Computed properties of ZrCuGe (P-62m)

This crystal was derived from ZrNiGe (P-62m) by replacing Ni by Cu.

How was it computed?
r2SCAN: meta-GGA DFT (our DFT code), gave the structure
PBEsol: plane-wave DFT (our DFT code), relaxed for itself

Computing times, on virtual CPUs of a shared AMD EPYC server
Method | k-points | One run
r2SCAN (our DFT code) | 6×6×8 | 47 s on 1 CPU
r2SCAN (GPAW) | 6×6×8 | not given
PBEsol (our DFT code) | 6×6×8 | 33 s on 1 CPU
SCAN+rVV10 (VASP) | 6×6×8 | not given
HSE06 (our DFT code) | 6×6×8 | 1.8 min on 8 CPUs
One run is the wall time to compute the 9-atom cell from scratch, at fixed geometry with those k-points, plus any analysis of its bands, orbitals and charges, which differs between methods.

The resistivity is only the part that phonons cause in a perfect, ordered crystal, by the Boltzmann equation with harmonic phonons and no thermal expansion. In tests, half of 74 compounds measured 1.1 to 2 times r2SCAN's value, or 1.2 to 2.1 times PBEsol's, in part from their defects. A quarter measured more, carbides often several times as much, and a few about a third less than was computed. With a mean free path under about 3 nm a real metal's resistivity begins to saturate. That is left out, and may be why PBEsol puts titanium's and vanadium's about 25% high. The mean over directions is the inverse of the mean conductivity, and is near a polycrystal's value.

Where are the atoms?
The crystal is hexagonal (P-62m). Its primitive cell in fractional coordinates:
a, b, c = 6.555, 6.555, 3.924 Å; α, β, γ = 90°, 90°, 120°
Cu 0.7584 0 0.5
Cu 0.2416 0.2416 0.5
Cu 0 0.7584 0.5
Ge 0 0 0
Ge 0.3333 0.6667 0.5
Ge 0.6667 0.3333 0.5
Zr 0.4173 0 0
Zr 0.5827 0.5827 0
Zr 0 0.4173 0

What does the calculation predict?
Method | Formation energy (eV/atom) | Volume per atom (Å³) | Resistivity from phonons at 300 K (mean over directions), in μΩ cm | Bulk modulus (GPa)
r2SCAN | −0.569 | 16.23 | n/a | n/a
PBEsol | −0.598 | 15.85 | 123 | 145

It has no band gap in r2SCAN, and the states at the Fermi level are mainly Zr d. It has none in HSE06 either.

What is known of its stability?
At 0 K, PBEsol finds no imaginary vibration in a supercell of 144 atoms.